Relaxed structures: Ca5MnSe6

In Ca5MnSe6, every Mn atom was replaced by Cr or Ni. Each began in the structure of Ca5MnSe6, and the atoms and the lattice relaxed within its symmetry.

Ca5MnSe6 (C2/m), spin-polarized, relaxed in PBEsol (GPAW):
{"group": "C2/m", "cell": {"a": 7.097, "b": 12.296, "c": 7.096, "beta": 109.49}, "sites": [["Ca", "2a", 0, 0, 0], ["Ca", "4g", 0, 0.3316, 0], ["Ca", "4h", 0, 0.1661, 0.5], ["Mn", "2d", 0, 0.5, 0.5], ["Se", "4i", 0.2383, 0.5, 0.2591], ["Se", "8j", 0.2405, 0.3399, 0.7417]]}

Ca5CrSe6 (C2/m), spin-polarized, relaxed in PBEsol (GPAW):
{"group": "C2/m", "cell": {"a": 7.064, "b": 12.293, "c": 7.059, "beta": 109.16}, "sites": [["Ca", "2a", 0, 0, 0], ["Ca", "4g", 0, 0.3316, 0], ["Ca", "4h", 0, 0.1669, 0.5], ["Cr", "2d", 0, 0.5, 0.5], ["Se", "4i", 0.2336, 0.5, 0.2645], ["Se", "8j", 0.2407, 0.3408, 0.7421]]}

Ca5CrSe6 (C2/m), spin-polarized, relaxed in r2SCAN (VASP):
{"group": "C2/m", "cell": {"a": 7.137, "b": 12.493, "c": 7.134, "beta": 108.64}, "sites": [["Ca", "2a", 0, 0, 0], ["Ca", "4g", 0, 0.3322, 0], ["Ca", "4h", 0, 0.1684, 0.5], ["Cr", "2d", 0, 0.5, 0.5], ["Se", "4i", 0.2315, 0.5, 0.2687], ["Se", "8j", 0.2465, 0.3383, 0.747]]}
